Relaxed structures: Al2Cu

In Al2Cu, one Al atom in 24 (next to 8 Al and 4 Cu) was replaced by Zn or In. All runs used one cell of 36 atoms, in which the atoms and the lattice relaxed.

Zn substituting for Al (next to 8 Al and 4 Cu) in Al2Cu (P2/m), 1 in 24, relaxed in PBEsol (VASP):
{"group": "P2/m", "cell": {"a": 7.951, "b": 8.264, "c": 8.198, "beta": 109.04}, "sites": [["Al", "1d", 0.5, 0, 0], ["Al", "2j", 0.5, 0.3328, 0], ["Al", "2k", 0, 0.3315, 0.5], ["Al", "2m", 0.0272, 0, 0.176], ["Al", "2m", 0.4739, 0, 0.3261], ["Al", "2n", 0.2495, 0.5, 0.7494], ["Al", "4o", 0.025, 0.3332, 0.1729], ["Al", "4o", 0.2483, 0.1655, 0.7473], ["Al", "4o", 0.4754, 0.3334, 0.3265], ["Cu", "2n", 0.2454, 0.5, 0.0682], ["Cu", "2n", 0.2534, 0.5, 0.4299], ["Cu", "4o", 0.2449, 0.1666, 0.067], ["Cu", "4o", 0.2558, 0.1677, 0.4304], ["Zn", "1c", 0, 0, 0.5]]}

In substituting for Al (next to 8 Al and 4 Cu) in Al2Cu (P2/m), 1 in 24, relaxed in PBEsol (VASP):
{"group": "P2/m", "cell": {"a": 7.973, "b": 8.354, "c": 8.209, "beta": 108.12}, "sites": [["Al", "1d", 0.5, 0, 0], ["Al", "2j", 0.5, 0.3349, 0], ["Al", "2k", 0, 0.3382, 0.5], ["Al", "2m", 0.0269, 0, 0.1684], ["Al", "2m", 0.4772, 0, 0.3277], ["Al", "2n", 0.2492, 0.5, 0.7516], ["Al", "4o", 0.0253, 0.3332, 0.1726], ["Al", "4o", 0.2536, 0.1703, 0.7556], ["Al", "4o", 0.4784, 0.3351, 0.3272], ["Cu", "2n", 0.2467, 0.5, 0.0709], ["Cu", "2n", 0.2538, 0.5, 0.4293], ["Cu", "4o", 0.2494, 0.1678, 0.0731], ["Cu", "4o", 0.2616, 0.1747, 0.4292], ["In", "1c", 0, 0, 0.5]]}
